Magnetic moments of BaLuV2O6 (Cmmm)

The starting structure is that of BaTbMn2O6 (Cmmm), with Mn replaced by V, and Tb replaced by Lu.

VASP relaxed the atoms and the lattice in PBE+U, with PBE PAW potentials (O, V_pv, Ba_sv_GW, Lu_3), a 520 eV cutoff, Gaussian smearing of 0.05 eV, U = 3.25 eV on V d and 4×4×3 k-points along the computed cell's own vectors. r2SCAN was run once at that geometry, with no U, from the same starting spins. The spins are collinear and spin–orbit coupling is left out, so no moment has an orbital part. An atom's moment is the part within a sphere round it, so the atoms' moments needn't add up to the cell's. In a test, such moments on V to Ni lay typically 0.2 to 0.4 μB from measured ordered moments. In a test, a search of spin orders like the one below ended with antiparallel spins for three in four known antiferromagnets, and with parallel ones for seven in eight ferromagnets.

Computing times, on virtual CPUs of a shared Intel Xeon server
Method | k-points | Work | Runs | Total CPU time
PBE+U (VASP) | 4×4×3 | 1 cell of 20 atoms, relaxed | 9 | 2.2 h
r2SCAN (VASP) | 4×4×3 | 1 cell of 20 atoms, fixed geometry | 1 | 48 min
A total includes any relaxation, mostly from another method's geometry, and further runs for band edges, spin states, other properties or references, whose cells and meshes can differ.

A machine-learned potential finds that the relaxed structure, once disturbed, distorts and gains about 36 meV per atom or more. With the Lu_3 pseudopotential, Lu's bonds to O and F come out up to about 1% shorter than in all-electron runs with the same functional, and volumes up to 4% smaller. The PBE+U formation energy is against the pure elements, each relaxed by the same method but with no U on V. It includes the fitted corrections of Wang et al. (2021) that the Materials Project uses: −0.687 eV for each O and −1.700 eV for each V. In a test on known compounds, such values lay typically 0.05 eV per atom from measured enthalpies, and over 0.18 in one case of ten. It doesn't show whether the crystal is stable against other compounds.

The crystal is orthorhombic (Cmmm). Its 20-atom cell in extended XYZ format, in Å:
20
Lattice="3.7606 -4.1032 0 3.7606 4.1032 0 0 0 7.7924" pbc="T T T"
O 1.88 2.052 2.326
O 2.129 0 0
O 1.269 0 3.896
O 3.761 0 2.5
O 6.252 0 3.896
O 1.88 -2.052 2.326
O 3.761 0 5.292
O 0 0 6.123
O 1.88 2.052 5.467
O 5.392 0 0
O 0 0 1.67
O 1.88 -2.052 5.467
V 5.66 0 2.034
V 1.861 0 2.034
V 1.861 0 5.758
V 5.66 0 5.758
Ba 3.761 -2.054 0
Ba 3.761 2.054 0
Lu 3.761 -2.165 3.896
Lu 3.761 2.165 3.896

Spin moments in μB, in the same order of atoms:
PBE+U: 0.01 0.00 0.00 −0.05 0.00 0.01 0.05 0.10 −0.01 0.00 −0.10 −0.01 1.47 1.47 −1.47 −1.47 0.00 0.00 0.00 0.00
r2SCAN: −0.03 0.00 0.00 0.04 0.00 −0.03 −0.04 −0.09 0.03 0.00 0.09 0.03 −1.40 −1.40 1.41 1.41 0.00 0.00 0.00 0.00

Net spin moment of the 20-atom cell: PBE+U gives 0.00 μB, r2SCAN gives 0.01 μB
Formation energy: PBE+U gives −3.003 eV/atom
Volume: PBE+U gives 12.02 Å³ per atom

In PBE+U the state given has antiparallel spins that cancel, and a gap at the computed k-points. Its spins started with sizes of 3 μB on V. The crystal was first relaxed from a start with parallel spins, and two other patterns of signs were then tried at that geometry. The lower lay 21 meV per atom of V below the first state, so it was relaxed in its turn and is the one given. The first had parallel spins, with a net moment of 6.00 μB for this cell. An order that wasn't tried may lie lower. The relaxation kept the symmetry of the atoms and their starting spins. Any distortions of under 0.02 Å were then averaged out.